Computed properties of ScBi3O4Se2 (Amm2)

ScBi3O4Se2 was modelled from Bi2O2Se (I4/mmm) by replacing 25% of the Bi by Sc in an ordered pattern.

How was it computed?
The geometry is from PBE (our DFT code, 420 eV cutoff) under symmetry constraints. Single-point runs followed with r2SCAN (VASP). Values from the machine-learned potential SevenNet-0 follow a separate relaxation.

Computing times, on virtual CPUs of a shared Intel Xeon (Granite Rapids) server
Method | k-points | One run
PBE (our DFT code) | 4×4×4 | 70 s on 1 CPU
r2SCAN (VASP) | 4×4×4 | not given
SevenNet-0 | n/a | under 1 s on 1 CPU
One run is the wall time to compute the 10-atom cell from scratch, at fixed geometry with those k-points, plus any analysis of its bands, orbitals and charges, which differs between methods.

A machine-learned potential finds that this structure, once disturbed, distorts and gains at least 16 meV per atom. Spin-orbit coupling is left out of the properties listed below, though the crystal holds Bi.

Where are the atoms?
The crystal is orthorhombic (Amm2). Its primitive cell in POSCAR format:
ScBi3O4Se2
1.0
-3.8636 -3.8636 0
-3.8619 3.8619 0
1.9309 -1.9309 -6.1207
O Se Sc Bi
4 2 1 3
Direct
0.7571 0.5021 0.4907
0.2429 0.9885 0.4907
0.7571 0.9885 0.4907
0.2429 0.5021 0.4907
0 0.0045 0.0091
0.5 0.5029 0.0058
0 0.6697 0.3394
0.5 0.1393 0.2786
0 0.3544 0.7088
0.5 0.8478 0.6957

What does the calculation predict?
Band gap (eV): PBE gives 1.19, r2SCAN gives 1.54
Formation energy (eV/atom): PBE gives −1.402, SevenNet-0 gives −1.481
Volume per atom (Å³): PBE gives 18.27, SevenNet-0 gives 18.21
Harmonic-mean electron mass (m_e): PBE gives 0.523, r2SCAN gives 0.517
Harmonic-mean hole mass (m_e): PBE gives 0.65, r2SCAN gives 0.67

In PBE the gap is indirect; the valence edge is mainly Se p; the conduction edge is mainly Bi p.

What is known of its stability?
At 0 K, PBE finds it unstable, with imaginary vibration at the zone centre (down to 27i cm⁻¹).